Relaxed structures: Ba4CuAgO8

In Ba4CuAgO8, every Cu atom was replaced by Ni or Zr. Each began in the structure of Ba4CuAgO8, and the atoms and the lattice relaxed within its symmetry.

Ba4NiAgO8 (Cmmm), spin-polarized, relaxed in PBEsol (VASP):
{"group": "Cmmm", "cell": {"a": 5.704, "b": 12.846, "c": 5.71}, "sites": [["Ag", "2a", 0, 0, 0], ["Ba", "4i", 0, 0.3595, 0], ["Ba", "4j", 0, 0.1417, 0.5], ["Ni", "2c", 0, 0.5, 0.5], ["O", "4i", 0, 0.1588, 0], ["O", "4j", 0, 0.3538, 0.5], ["O", "8o", 0.2402, 0.5, 0.2629]]}

Ba4ZrAgO8 (Cmmm), relaxed in PBEsol (VASP):
{"group": "Cmmm", "cell": {"a": 5.879, "b": 13.116, "c": 5.852}, "sites": [["Ag", "2a", 0, 0, 0], ["Ba", "4i", 0, 0.3543, 0], ["Ba", "4j", 0, 0.144, 0.5], ["O", "4i", 0, 0.1564, 0], ["O", "4j", 0, 0.3393, 0.5], ["O", "8o", 0.2453, 0.5, 0.2501], ["Zr", "2c", 0, 0.5, 0.5]]}
